Computed properties of LiTaPtCd (F-43m)

This crystal was derived from LiTaPtZn (F-43m) by replacing Zn by Cd.

Method
The geometry is from r2SCAN (VASP, 520 eV cutoff) under symmetry constraints. Single-point runs followed with the hybrid HSE06 (Quantum ESPRESSO).

Computing times, on virtual CPUs of a shared Intel Xeon server
Method | k-points | One run
r2SCAN (VASP) | 8×8×8 | not given
rSCAN (GPAW) | 8×8×8 | 68 s on 2 CPUs
mTASK (VASP) | 8×8×8 | not given
HSE06 (Quantum ESPRESSO) | 5×5×5 | not given
HSE12s (VASP) | 4×4×4 | not given
RPA@r2SCAN (VASP) | n/a | not given
One run is the wall time to compute the 4-atom cell from scratch, at fixed geometry with those k-points, plus any analysis of its bands, orbitals and charges, which differs between methods. Semilocal runs correct the energies, forces and stresses of HSE12s (VASP) for a coarse k-mesh, and a single run's time leaves them out. The RPA's time for a cell covers about twenty starts of its program, on the primitive cell and several k-meshes, which count as one run.

The HSE06 k-mesh misses a band edge, which was reached by a step of 0.40 eV along the r2SCAN bands. Spin-orbit coupling is left out of the gap, though the crystal holds Pt. A mobility here is the drift mobility that phonons alone allow, with no impurities, defects or alloy disorder; a Hall mobility can be 0.6 to 2 times that. It is from the Boltzmann equation at the r2SCAN geometry, with bands fitted to a separate HSE06 run and spin–orbit coupling added. The phonons and couplings are PBEsol's, as the program for them takes no meta-GGA. The phonons are adjusted to match the speeds of sound and zone-centre vibrations of r2SCAN (VASP), and PBEsol's permittivity is lowered by a rule tuned to measured ones. In tests with r2SCAN the mobility was 0.7 to 1.2 times the highest measured one for the purest crystals (Si, Ge, GaAs and InP). Across 33 crystals this ratio was typically 1.3, as it was with PBEsol, and between 0.8 and 5 in four cases out of five. A change of under about 10% can be numerical.

Properties
Method | Band gap (eV) | Formation energy (eV/atom) | Volume per atom (Å³) | Electron mobility at 300 K (mean over directions), in cm²/(V s)
r2SCAN | 1.13 | −0.341 | 15.87 | 31.0
HSE06 | 1.27 | n/a | n/a | n/a

In r2SCAN the gap is indirect; the valence edge is mainly Pt d and Pt p; the conduction edge is mainly Ta d and Pt d.

Stability
At 0 K, r2SCAN finds no imaginary vibration at the zone centre. The RPA's numerical error is about 5 meV per atom in a crystal with a clear gap and 15 in one without, or at times three times that, so it doesn't resolve smaller differences. In RPA@r2SCAN (VASP), at the r2SCAN geometry, this crystal's formation energy from the elements is −0.331 eV/atom.

Structure
The crystal is cubic (F-43m). Its primitive cell in POSCAR format:
LiTaPtCd
1.0
0 3.1663 3.1663
3.1663 0 3.1663
3.1663 3.1663 0
Li Cd Ta Pt
1 1 1 1
Direct
0 0 0
0.25 0.25 0.25
0.75 0.75 0.75
0.5 0.5 0.5